Relaxed structures: CuV2O6

In CuV2O6, every Cu atom was replaced by Mn or Zn. Each began in the structure of CuV2O6, and the atoms and the lattice relaxed within its symmetry.

CuV2O6 (C2/m), unstable to distortion according to a learned potential, relaxed in PBEsol (Quantum ESPRESSO) (doubtful):
{"group": "C2/m", "cell": {"a": 9.169, "b": 3.528, "c": 6.312, "beta": 112.24}, "sites": [["Cu", "2c", 0, 0, 0.5], ["O", "4i", 0.0242, 0, 0.2189], ["O", "4i", 0.1573, 0.5, 0.6022], ["O", "4i", 0.1928, 0.5, 0.0678], ["V", "4i", 0.1882, 0, 0.15]]}

MnV2O6 (C2/m), spin-polarized, relaxed in PBEsol (Quantum ESPRESSO):
{"group": "C2/m", "cell": {"a": 9.258, "b": 3.493, "c": 6.56, "beta": 113.51}, "sites": [["Mn", "2c", 0, 0, 0.5], ["O", "4i", 0.0292, 0, 0.2173], ["O", "4i", 0.1515, 0.5, 0.6094], ["O", "4i", 0.1917, 0.5, 0.0636], ["V", "4i", 0.1872, 0, 0.1471]]}
